Computed properties of Hg6SSe3Te2 (P3m1)

Hg6SSe3Te2 was derived from Cd6SSe3Te2 (P3m1; itself made from CdSe by substitution) by replacing Cd by Hg.

r2SCAN: meta-GGA DFT (VASP), gave the structure
PBEsol: plane-wave DFT (VASP), relaxed for itself
PET-OMat-S+D3(BJ): machine-learned potential, relaxed for itself

Computing times, on virtual CPUs of a shared Intel Xeon server
Method | k-points | One run
r2SCAN (VASP) | 7×7×1 | not given
r2SCAN (GPAW) | 7×7×1 | 3.2 min on 8 CPUs
PBEsol (VASP) | 7×7×1 | not given
HSEsol (VASP) | 4×4×1 | not given
PET-OMat-S+D3(BJ) | n/a | under 1 s on 1 CPU
One run is the wall time to compute the 12-atom cell from scratch, at fixed geometry with those k-points, plus any analysis of its bands, orbitals and charges, which differs between methods.

The formation energy's elemental references include the S8 molecule.

data_Hg6SSe3Te2
_symmetry_space_group_name_H-M 'P3m1'
_symmetry_Int_Tables_number 156
_cell_length_a 4.438
_cell_length_b 4.438
_cell_length_c 21.836
_cell_angle_alpha 90
_cell_angle_beta 90
_cell_angle_gamma 120
loop_
_atom_site_label
_atom_site_fract_x
_atom_site_fract_y
_atom_site_fract_z
S1 0.3333 0.6667 0.8671
Se1 0.6667 0.3333 0.7119
Se2 0.3333 0.6667 0.5498
Se3 0.3333 0.6667 0.2062
Hg1 0.6667 0.3333 0.8353
Hg2 0.3333 0.6667 0.6732
Hg3 0.6667 0.3333 0.5101
Hg4 0.3333 0.6667 0.3284
Hg5 0.6667 0.3333 0.166
Hg6 0.3333 0.6667 0.9845
Te1 0.6667 0.3333 0.3797
Te2 0.6667 0.3333 0.0361

Property | Method and value
Formation energy (eV/atom) | r2SCAN gives −0.191, PBEsol gives −0.151, PET-OMat-S+D3(BJ) gives −0.119
Volume per atom (Å³) | r2SCAN gives 31.03, PBEsol gives 30.25, PET-OMat-S+D3(BJ) gives 30.79

It has no band gap in r2SCAN. In GPAW, r2SCAN gives a formation energy of −0.235 eV/atom. mBJ in the program VASP has no result, as it failed a test of convergence.

At 0 K, PET-OMat-S+D3(BJ) finds a vibration that is very soft or unstable.